Relaxed structures: ScAl2

Biaxial strain was applied to ScAl2 in the (001) plane. Positive strain is tensile. The atoms and the rest of the lattice relaxed, so that the only stress is the imposed one.

ScAl2 (Fd-3m), +1.5% biaxial strain in the (001) plane, relaxed in PBEsol (our DFT code):
{"group": "I4_1/amd", "origin": 2, "cell": {"a": 5.402, "c": 7.484}, "sites": [["Al", "8c", 0, 0, 0], ["Sc", "4b", 0, 0.25, 0.375]]}

ScAl2 (Fd-3m), +1.5% biaxial strain in the (001) plane, relaxed in LDA (VASP):
{"group": "I4_1/amd", "origin": 2, "cell": {"a": 5.356, "c": 7.419}, "sites": [["Al", "8c", 0, 0, 0], ["Sc", "4b", 0, 0.25, 0.375]]}

ScAl2 (Fd-3m), +1.5% biaxial strain in the (001) plane, relaxed in r2SCAN (our DFT code):
{"group": "I4_1/amd", "origin": 2, "cell": {"a": 5.424, "c": 7.517}, "sites": [["Al", "8c", 0, 0, 0], ["Sc", "4b", 0, 0.25, 0.375]]}

ScAl2 (Fd-3m), +1.5% biaxial strain in the (001) plane, relaxed in WC (SIESTA):
{"group": "I4_1/amd", "origin": 2, "cell": {"a": 5.411, "c": 7.497}, "sites": [["Al", "8c", 0, 0, 0], ["Sc", "4b", 0, 0.25, 0.375]]}

ScAl2 (Fd-3m), +3% biaxial strain in the (001) plane, relaxed in PBEsol (our DFT code):
{"group": "I4_1/amd", "origin": 2, "cell": {"a": 5.482, "c": 7.442}, "sites": [["Al", "8c", 0, 0, 0], ["Sc", "4b", 0, 0.25, 0.375]]}

ScAl2 (Fd-3m), +3% biaxial strain in the (001) plane, relaxed in LDA (VASP):
{"group": "I4_1/amd", "origin": 2, "cell": {"a": 5.435, "c": 7.376}, "sites": [["Al", "8c", 0, 0, 0], ["Sc", "4b", 0, 0.25, 0.375]]}

ScAl2 (Fd-3m), +3% biaxial strain in the (001) plane, relaxed in r2SCAN (our DFT code):
{"group": "I4_1/amd", "origin": 2, "cell": {"a": 5.504, "c": 7.479}, "sites": [["Al", "8c", 0, 0, 0], ["Sc", "4b", 0, 0.25, 0.375]]}

ScAl2 (Fd-3m), +3% biaxial strain in the (001) plane, relaxed in WC (SIESTA):
{"group": "I4_1/amd", "origin": 2, "cell": {"a": 5.491, "c": 7.455}, "sites": [["Al", "8c", 0, 0, 0], ["Sc", "4b", 0, 0.25, 0.375]]}

ScAl2 (Fd-3m), +4.5% biaxial strain in the (001) plane, relaxed in PBEsol (our DFT code):
{"group": "I4_1/amd", "origin": 2, "cell": {"a": 5.562, "c": 7.4}, "sites": [["Al", "8c", 0, 0, 0], ["Sc", "4b", 0, 0.25, 0.375]]}

ScAl2 (Fd-3m), +4.5% biaxial strain in the (001) plane, relaxed in LDA (VASP):
{"group": "I4_1/amd", "origin": 2, "cell": {"a": 5.515, "c": 7.333}, "sites": [["Al", "8c", 0, 0, 0], ["Sc", "4b", 0, 0.25, 0.375]]}

ScAl2 (Fd-3m), +4.5% biaxial strain in the (001) plane, relaxed in r2SCAN (our DFT code):
{"group": "I4_1/amd", "origin": 2, "cell": {"a": 5.584, "c": 7.44}, "sites": [["Al", "8c", 0, 0, 0], ["Sc", "4b", 0, 0.25, 0.375]]}

ScAl2 (Fd-3m), +4.5% biaxial strain in the (001) plane, relaxed in WC (SIESTA):
{"group": "I4_1/amd", "origin": 2, "cell": {"a": 5.571, "c": 7.414}, "sites": [["Al", "8c", 0, 0, 0], ["Sc", "4b", 0, 0.25, 0.375]]}

ScAl2 (Fd-3m), +4.5% biaxial strain in the (001) plane, other dimensions held, relaxed in PBEsol (our DFT code):
{"group": "I4_1/amd", "origin": 2, "cell": {"a": 5.562, "c": 7.527}, "sites": [["Al", "8c", 0, 0, 0], ["Sc", "4b", 0, 0.25, 0.375]]}

ScAl2 (Fd-3m), +4.5% biaxial strain in the (001) plane, other dimensions held, relaxed in LDA (VASP):
{"group": "I4_1/amd", "origin": 2, "cell": {"a": 5.515, "c": 7.463}, "sites": [["Al", "8c", 0, 0, 0], ["Sc", "4b", 0, 0.25, 0.375]]}

ScAl2 (Fd-3m), +4.5% biaxial strain in the (001) plane, other dimensions held, relaxed in r2SCAN (our DFT code):
{"group": "I4_1/amd", "origin": 2, "cell": {"a": 5.584, "c": 7.557}, "sites": [["Al", "8c", 0, 0, 0], ["Sc", "4b", 0, 0.25, 0.375]]}

ScAl2 (Fd-3m), +4.5% biaxial strain in the (001) plane, other dimensions held, relaxed in WC (SIESTA):
{"group": "I4_1/amd", "origin": 2, "cell": {"a": 5.571, "c": 7.54}, "sites": [["Al", "8c", 0, 0, 0], ["Sc", "4b", 0, 0.25, 0.375]]}
